Relaxed structures: CsRu2As2

Films of CsRu2As2 with (101) faces were cut to different thicknesses. Each has the bulk's composition, and bare surfaces. The in-plane lattice was held at the bulk's, and all atoms relaxed.

CsRu2As2 (I4/mmm), relaxed in r2SCAN+D3(BJ)-ATM:
{"group": "I4/mmm", "cell": {"a": 4.045, "c": 14.635}, "sites": [["As", "4e", 0, 0, 0.3404], ["Cs", "2a", 0, 0, 0], ["Ru", "4d", 0, 0.5, 0.25]]}

The (101) surface of CsRu2As2 (I4/mmm), 3.9 Å film, relaxed in r2SCAN:
5
Lattice="7.9155 0.0065 0 -1.0466 3.9272 0 0 0 15.6514" pbc="T T F"
As 5.588 1.489 6.466
Ru 3.938 3.153 6.924
Cs 1.05 0.28 7.826
Ru 5.031 1.341 8.728
As 3.381 3.004 9.186

The (101) surface of CsRu2As2 (I4/mmm), 3.9 Å film, relaxed in PBEsol:
5
Lattice="7.7877 0.0001 0 -1.0329 3.8755 0 0 0 15.6514" pbc="T T F"
As 5.507 1.468 6.45
Ru 3.849 3.101 6.932
Cs 1.033 0.275 7.826
Ru 4.972 1.325 8.72
As 3.314 2.959 9.201

The (101) surface of CsRu2As2 (I4/mmm), 3.9 Å film, relaxed in r2SCAN+D3(BJ)-ATM:
5
Lattice="7.8625 0.0031 0 -1.0413 3.9071 0 0 0 15.6514" pbc="T T F"
As 5.544 1.478 6.453
Ru 3.893 3.13 6.927
Cs 1.043 0.278 7.826
Ru 5.015 1.336 8.725
As 3.363 2.989 9.199

The (101) surface of CsRu2As2 (I4/mmm), 7.7 Å film, relaxed in r2SCAN:
10
Lattice="7.9155 0.0065 0 -1.0466 3.9272 0 0 0 19.5176" pbc="T T F"
As 5.417 1.444 6.509
Ru 3.82 3.121 6.939
Cs 0.966 0.257 7.523
Ru 4.948 1.319 8.815
As 3.197 2.955 9.232
As 6.822 1.818 10.286
Ru 5.071 3.455 10.703
Cs 2.185 0.582 11.995
Ru 6.199 1.652 12.578
As 4.603 3.33 13.009

The (101) surface of CsRu2As2 (I4/mmm), 7.7 Å film, relaxed in PBEsol:
10
Lattice="7.7877 0.0001 0 -1.0329 3.8755 0 0 0 19.5176" pbc="T T F"
As 5.354 1.427 6.53
Ru 3.742 3.073 6.99
Cs 0.955 0.255 7.55
Ru 4.867 1.297 8.833
As 3.076 2.895 9.272
As 6.778 1.806 10.246
Ru 4.987 3.404 10.685
Cs 2.143 0.571 11.968
Ru 6.112 1.629 12.527
As 4.5 3.275 12.987

The (101) surface of CsRu2As2 (I4/mmm), 7.7 Å film, relaxed in r2SCAN+D3(BJ)-ATM:
10
Lattice="7.8625 0.0031 0 -1.0413 3.9071 0 0 0 19.5176" pbc="T T F"
As 5.381 1.434 6.515
Ru 3.774 3.098 6.949
Cs 0.963 0.257 7.525
Ru 4.912 1.309 8.819
As 3.151 2.932 9.245
As 6.799 1.812 10.273
Ru 5.038 3.435 10.698
Cs 2.166 0.577 11.992
Ru 6.176 1.646 12.569
As 4.569 3.31 13.003

The (101) surface of CsRu2As2 (I4/mmm), 11.6 Å film, relaxed in r2SCAN:
15
Lattice="7.9155 0.0065 0 -1.0466 3.9272 0 0 0 23.3837" pbc="T T F"
As 5.475 1.459 6.464
Ru 3.88 3.137 6.89
Cs 0.966 0.258 7.505
Ru 4.992 1.33 8.775
As 3.229 2.964 9.162
As 6.761 1.802 10.348
Ru 5.012 3.439 10.736
Cs 2.1 0.56 11.692
Ru 6.057 1.614 12.648
As 4.308 3.251 13.036
As -0.075 2.083 14.222
Ru 6.077 3.723 14.609
Cs 3.234 0.862 15.879
Ru 7.189 1.916 16.494
As 5.595 3.594 16.92

The (101) surface of CsRu2As2 (I4/mmm), 11.6 Å film, relaxed in PBEsol:
15
Lattice="7.7877 0.0001 0 -1.0329 3.8755 0 0 0 23.3837" pbc="T T F"
As 5.395 1.438 6.504
Ru 3.783 3.084 6.951
Cs 0.943 0.251 7.567
Ru 4.909 1.308 8.813
As 3.118 2.906 9.219
As 6.704 1.787 10.347
Ru 4.93 3.389 10.753
Cs 2.066 0.551 11.692
Ru 5.957 1.587 12.631
As 4.182 3.19 13.037
As -0.019 2.07 14.164
Ru 5.978 3.669 14.571
Cs 3.189 0.85 15.817
Ru 7.104 1.893 16.433
As 5.492 3.539 16.88

The (101) surface of CsRu2As2 (I4/mmm), 11.6 Å film, relaxed in r2SCAN+D3(BJ)-ATM:
15
Lattice="7.8625 0.0031 0 -1.0413 3.9071 0 0 0 23.3837" pbc="T T F"
As 5.443 1.451 6.478
Ru 3.836 3.115 6.906
Cs 0.966 0.258 7.529
Ru 4.958 1.322 8.787
As 3.185 2.941 9.181
As 6.737 1.796 10.347
Ru 4.978 3.419 10.743
Cs 2.086 0.556 11.692
Ru 6.015 1.603 12.641
As 4.256 3.227 13.037
As -0.054 2.078 14.203
Ru 6.035 3.701 14.596
Cs 3.206 0.854 15.855
Ru 7.157 1.907 16.478
As 5.55 3.571 16.906

The (101) surface of CsRu2As2 (I4/mmm), 15.5 Å film, relaxed in r2SCAN:
20
Lattice="7.9155 0.0065 0 -1.0466 3.9272 0 0 0 27.2499" pbc="T T F"
As 5.459 1.455 6.429
Ru 3.863 3.133 6.847
Cs 0.957 0.255 7.465
Ru 4.982 1.328 8.742
As 3.229 2.964 9.126
As 6.763 1.802 10.307
Ru 5.021 3.441 10.686
Cs 2.075 0.553 11.666
Ru 6.077 1.62 12.625
As 4.326 3.256 12.987
As -0.122 2.071 14.263
Ru 6.042 3.713 14.625
Cs 3.176 0.846 15.584
Ru 7.098 1.892 16.564
As 5.356 3.531 16.943
As 0.975 2.363 18.124
Ru 0.269 0.072 18.508
Cs 4.293 1.144 19.784
Ru 0.341 2.194 20.403
As 6.66 3.878 20.821

The (101) surface of CsRu2As2 (I4/mmm), 15.5 Å film, relaxed in PBEsol:
20
Lattice="7.7877 0.0001 0 -1.0329 3.8755 0 0 0 27.2499" pbc="T T F"
As 5.377 1.433 6.506
Ru 3.76 3.078 6.942
Cs 0.926 0.247 7.571
Ru 4.887 1.303 8.816
As 3.105 2.903 9.216
As 6.697 1.785 10.342
Ru 4.929 3.389 10.729
Cs 2.037 0.543 11.699
Ru 5.973 1.592 12.644
As 4.193 3.193 13.015
As -0.061 2.059 14.235
Ru 5.946 3.66 14.606
Cs 3.128 0.834 15.551
Ru 6.99 1.863 16.521
As 5.222 3.467 16.908
As 1.027 2.349 18.034
Ru 0.277 0.074 18.434
Cs 4.239 1.13 19.679
Ru 0.372 2.174 20.308
As 6.542 3.819 20.743

The (101) surface of CsRu2As2 (I4/mmm), 15.5 Å film, relaxed in r2SCAN+D3(BJ)-ATM:
20
Lattice="7.8625 0.0031 0 -1.0413 3.9071 0 0 0 27.2499" pbc="T T F"
As 5.429 1.447 6.459
Ru 3.82 3.11 6.877
Cs 0.958 0.255 7.505
Ru 4.947 1.318 8.769
As 3.184 2.941 9.158
As 6.74 1.796 10.32
Ru 4.987 3.422 10.702
Cs 2.062 0.55 11.682
Ru 6.036 1.609 12.631
As 4.272 3.231 12.996
As -0.099 2.066 14.253
Ru 6 3.691 14.619
Cs 3.153 0.84 15.568
Ru 7.049 1.879 16.548
As 5.296 3.504 16.93
As 0.99 2.356 18.092
Ru 0.268 0.071 18.481
Cs 4.256 1.134 19.745
Ru 0.353 2.186 20.373
As 6.607 3.853 20.791
